Trigonal Cr4Zn2CAs from first principles

This crystal was derived from Cr4Zn2CN (P-3m1) by replacing N by As.

PBEsol: plane-wave DFT (our DFT code), gave the structure
PET-OMat-S: machine-learned potential, relaxed for itself
LDA: plane-wave DFT (VASP), at the PBEsol geometry

Computing times, on virtual CPUs of a shared AMD EPYC server
Method | k-points | One run
PBEsol (our DFT code) | 15×15×3 | 89 s on 1 CPU
LDA (VASP) | 15×15×3 | not given
r2SCAN (our DFT code) | 15×15×3 | 99 s on 1 CPU
HSE06 (our DFT code) | 12×12×3 | 63 s on 12 CPUs
PET-OMat-S | n/a | under 1 s on 1 CPU
One run is the wall time to compute the 8-atom cell from scratch, at fixed geometry with those k-points, plus any analysis of its bands, orbitals and charges, which differs between methods.

The formation energy's elemental references include diamond-cubic C. The spins were started parallel, and another order may lie lower.

The crystal is trigonal (P-3m1). Its primitive cell in JSON:
{"lattice_angstrom": [[2.7788, 0.0, 0.0], [-1.3894, 2.4065, 0.0], [0.0, 0.0, 14.2236]], "species": ["C", "As", "Cr", "Cr", "Cr", "Cr", "Zn", "Zn"], "fractional": [[0.0, 0.0, 0.0], [0.0, 0.0, 0.5], [0.3333, 0.6667, 0.0741], [0.6667, 0.3333, 0.9259], [0.3333, 0.6667, 0.3693], [0.6667, 0.3333, 0.6307], [0.3333, 0.6667, 0.7762], [0.6667, 0.3333, 0.2238]]}

Property | PBEsol | PET-OMat-S | LDA
Formation energy (eV/atom) | 0.119 | 0.143 | n/a
Spin moment per atom (μB) | 0.09 | n/a | 0.00
Volume per atom (Å³) | 11.89 | 12.30 | n/a
Bulk modulus (GPa) | 175 | 178 | n/a

It has no band gap in PBEsol, and the states at the Fermi level are mainly Cr d. PBEsol+DMFT in the program w2dynamics has no result, as its moments came out too far above those with which the cell was relaxed.

At 0 K, PBEsol finds no imaginary vibration at the zone centre. In PBEsol it is unstable against its elements.